Relaxed structures: ZnHOF

The crystal structure of ZnHOF was changed from R3m to Cm or Pmn21. The composition was held, and the atoms and the lattice relaxed within each structure's symmetry.

ZnHOF (R3m), started as R3m, relaxed in r2SCAN (our DFT code):
{"group": "R3m", "cell": {"a": 3.147, "c": 14.133}, "sites": [["F", "3a", 0, 0, 0.5936], ["H", "3a", 0, 0, 0.4737], ["O", "3a", 0, 0, 0.4045], ["Zn", "3a", 0, 0, 0.0103]]}

ZnHOF (R3m), started as R3m, relaxed in PBEsol (our DFT code):
{"group": "R3m", "cell": {"a": 3.156, "c": 13.914}, "sites": [["F", "3a", 0, 0, 0.577], ["H", "3a", 0, 0, 0.4623], ["O", "3a", 0, 0, 0.3903], ["Zn", "3a", 0, 0, 0.9974]]}

ZnHOF (R3m), started as R3m, relaxed in SOGGA11 (VASP):
{"group": "R3m", "cell": {"a": 3.261, "c": 15.483}, "sites": [["F", "3a", 0, 0, 0.602], ["H", "3a", 0, 0, 0.4653], ["O", "3a", 0, 0, 0.403], ["Zn", "3a", 0, 0, 0.0118]]}

ZnHOF (R3m), started as R3m, relaxed in r2SCAN+D3(BJ)-ATM (our DFT code):
{"group": "R3m", "cell": {"a": 3.14, "c": 14.075}, "sites": [["F", "3a", 0, 0, 0.4069], ["H", "3a", 0, 0, 0.5258], ["O", "3a", 0, 0, 0.5954], ["Zn", "3a", 0, 0, 0.9897]]}

ZnHOF (R3m), started as R3m, relaxed in LDA (CP2K):
{"group": "R3m", "cell": {"a": 3.128, "c": 13.634}, "sites": [["F", "3a", 0, 0, 0.4247], ["H", "3a", 0, 0, 0.5356], ["O", "3a", 0, 0, 0.6099], ["Zn", "3a", 0, 0, 0.0026]]}

ZnHOF (Pmn21), relaxed in r2SCAN (our DFT code):
{"group": "Pmn2_1", "cell": {"a": 3.089, "b": 5.087, "c": 4.577}, "sites": [["F", "2a", 0, 0.5939, 0.2559], ["H", "2a", 0, 0.7659, 0.9273], ["O", "2a", 0, 0.8892, 0.764], ["Zn", "2a", 0, 0.2257, 0.0056]]}

ZnHOF (Pmn21), relaxed in r2SCAN+D3(BJ)-ATM (our DFT code):
{"group": "Pmn2_1", "cell": {"a": 3.082, "b": 5.075, "c": 4.565}, "sites": [["F", "2a", 0, 0.5935, 0.2551], ["H", "2a", 0, 0.7657, 0.9281], ["O", "2a", 0, 0.8892, 0.7642], ["Zn", "2a", 0, 0.2259, 0.0054]]}

ZnHOF (Pmn21), relaxed in LDA (CP2K):
{"group": "Pmn2_1", "cell": {"a": 3.071, "b": 5.044, "c": 4.464}, "sites": [["F", "2a", 0, 0.599, 0.2417], ["H", "2a", 0, 0.7572, 0.94], ["O", "2a", 0, 0.8835, 0.7656], ["Zn", "2a", 0, 0.2204, 0.0055]]}
